Relaxed structures: Ru2CoNiSi8

In Ru2CoNiSi8, every Ni atom was replaced by Pd or Pt. Each began in the structure of Ru2CoNiSi8, and the atoms and the lattice relaxed within its symmetry.

Ru2CoNiSi8 (P2/m), unstable to distortion according to a learned potential, relaxed in PBE (SIESTA):
{"group": "P2/m", "cell": {"a": 6.648, "b": 3.831, "c": 7.055, "beta": 108.39}, "sites": [["Co", "1f", 0, 0.5, 0.5], ["Ni", "1g", 0.5, 0, 0.5], ["Ru", "1a", 0, 0, 0], ["Ru", "1e", 0.5, 0.5, 0], ["Si", "2m", 0.1214, 0, 0.376], ["Si", "2m", 0.3838, 0, 0.1539], ["Si", "2n", 0.1141, 0.5, 0.8429], ["Si", "2n", 0.3715, 0.5, 0.6246]]}

Ru2CoPdSi8 (P2/m), unstable to distortion according to a learned potential, relaxed in PBE (SIESTA):
{"group": "P2/m", "cell": {"a": 6.969, "b": 3.859, "c": 7.183, "beta": 111.18}, "sites": [["Co", "1e", 0.5, 0.5, 0], ["Pd", "1g", 0.5, 0, 0.5], ["Ru", "1a", 0, 0, 0], ["Ru", "1f", 0, 0.5, 0.5], ["Si", "2m", 0.1121, 0, 0.3604], ["Si", "2m", 0.3824, 0, 0.114], ["Si", "2n", 0.139, 0.5, 0.8721], ["Si", "2n", 0.3766, 0.5, 0.6555]]}

Ru2CoPtSi8 (P2/m), relaxed in PBE (SIESTA):
{"group": "P2/m", "cell": {"a": 6.995, "b": 3.873, "c": 7.116, "beta": 110.73}, "sites": [["Co", "1e", 0.5, 0.5, 0], ["Pt", "1g", 0.5, 0, 0.5], ["Ru", "1a", 0, 0, 0], ["Ru", "1f", 0, 0.5, 0.5], ["Si", "2m", 0.1163, 0, 0.3635], ["Si", "2m", 0.3801, 0, 0.112], ["Si", "2n", 0.1404, 0.5, 0.8739], ["Si", "2n", 0.375, 0.5, 0.6527]]}
